Relaxed structures: BaZrAl8

A uniaxial stress strained BaZrAl8 along [010]. Positive strain is tensile. Indices refer to the conventional cell of the ordered crystal (C2/m). The atoms and the rest of the lattice relaxed, so that the only stress is the imposed one.

BaZrAl8 (C2/m), unstable to distortion according to a learned potential, relaxed in PBEsol (VASP):
{"group": "C2/m", "cell": {"a": 11.981, "b": 4.567, "c": 7.935, "beta": 109.99}, "sites": [["Al", "4i", 0.0826, 0.5, 0.8484], ["Al", "4i", 0.1443, 0.5, 0.3003], ["Al", "4i", 0.2094, 0, 0.8904], ["Al", "4i", 0.2417, 0.5, 0.6825], ["Ba", "2c", 0, 0, 0.5], ["Zr", "2a", 0, 0, 0]]}

BaZrAl8 (C2/m), +1.2% uniaxial strain along [010], relaxed in r2SCAN (VASP):
{"group": "C2/m", "cell": {"a": 11.826, "b": 4.638, "c": 8.103, "beta": 110.42}, "sites": [["Al", "4i", 0.0778, 0.5, 0.8446], ["Al", "4i", 0.1526, 0.5, 0.3153], ["Al", "4i", 0.2131, 0, 0.8935], ["Al", "4i", 0.2438, 0.5, 0.6978], ["Ba", "2c", 0, 0, 0.5], ["Zr", "2a", 0, 0, 0]]}

BaZrAl8 (C2/m), +1.2% uniaxial strain along [010], relaxed in PBEsol (VASP):
{"group": "C2/m", "cell": {"a": 11.925, "b": 4.621, "c": 7.92, "beta": 110.04}, "sites": [["Al", "4i", 0.0811, 0.5, 0.8491], ["Al", "4i", 0.147, 0.5, 0.3039], ["Al", "4i", 0.2086, 0, 0.8911], ["Al", "4i", 0.2427, 0.5, 0.6872], ["Ba", "2c", 0, 0, 0.5], ["Zr", "2a", 0, 0, 0]]}

BaZrAl8 (C2/m), +2.4% uniaxial strain along [010], relaxed in r2SCAN (VASP):
{"group": "C2/m", "cell": {"a": 11.765, "b": 4.692, "c": 8.08, "beta": 110.41}, "sites": [["Al", "4i", 0.0762, 0.5, 0.8449], ["Al", "4i", 0.1554, 0.5, 0.3186], ["Al", "4i", 0.2128, 0, 0.8941], ["Al", "4i", 0.2448, 0.5, 0.7009], ["Ba", "2c", 0, 0, 0.5], ["Zr", "2a", 0, 0, 0]]}

BaZrAl8 (C2/m), +2.4% uniaxial strain along [010], relaxed in PBEsol (VASP):
{"group": "C2/m", "cell": {"a": 11.819, "b": 4.676, "c": 7.934, "beta": 110.21}, "sites": [["Al", "4i", 0.0781, 0.5, 0.8488], ["Al", "4i", 0.1517, 0.5, 0.3123], ["Al", "4i", 0.2088, 0, 0.8919], ["Al", "4i", 0.244, 0.5, 0.6943], ["Ba", "2c", 0, 0, 0.5], ["Zr", "2a", 0, 0, 0]]}

BaZrAl8 (C2/m), +3.6% uniaxial strain along [010], relaxed in r2SCAN (VASP):
{"group": "C2/m", "cell": {"a": 11.724, "b": 4.747, "c": 8.052, "beta": 110.36}, "sites": [["Al", "4i", 0.0749, 0.5, 0.8457], ["Al", "4i", 0.1576, 0.5, 0.3207], ["Al", "4i", 0.2123, 0, 0.8947], ["Al", "4i", 0.2455, 0.5, 0.7032], ["Ba", "2c", 0, 0, 0.5], ["Zr", "2a", 0, 0, 0]]}

BaZrAl8 (C2/m), +3.6% uniaxial strain along [010], relaxed in PBEsol (VASP):
{"group": "C2/m", "cell": {"a": 11.68, "b": 4.731, "c": 7.97, "beta": 110.39}, "sites": [["Al", "4i", 0.0735, 0.5, 0.8477], ["Al", "4i", 0.1589, 0.5, 0.3253], ["Al", "4i", 0.21, 0, 0.8927], ["Al", "4i", 0.2456, 0.5, 0.7035], ["Ba", "2c", 0, 0, 0.5], ["Zr", "2a", 0, 0, 0]]}

BaZrAl8 (C2/m), +3.6% uniaxial strain along [010], other dimensions held, relaxed in r2SCAN (VASP):
{"group": "C2/m", "cell": {"a": 11.885, "b": 4.747, "c": 8.117, "beta": 110.4}, "sites": [["Al", "4i", 0.077, 0.5, 0.8471], ["Al", "4i", 0.1545, 0.5, 0.3131], ["Al", "4i", 0.2112, 0, 0.8951], ["Al", "4i", 0.2448, 0.5, 0.7012], ["Ba", "2c", 0, 0, 0.5], ["Zr", "2a", 0, 0, 0]]}

BaZrAl8 (C2/m), +3.6% uniaxial strain along [010], other dimensions held, relaxed in PBEsol (VASP):
{"group": "C2/m", "cell": {"a": 11.985, "b": 4.731, "c": 7.931, "beta": 109.97}, "sites": [["Al", "4i", 0.0797, 0.5, 0.8521], ["Al", "4i", 0.1497, 0.5, 0.3041], ["Al", "4i", 0.2066, 0, 0.8929], ["Al", "4i", 0.2441, 0.5, 0.6929], ["Ba", "2c", 0, 0, 0.5], ["Zr", "2a", 0, 0, 0]]}
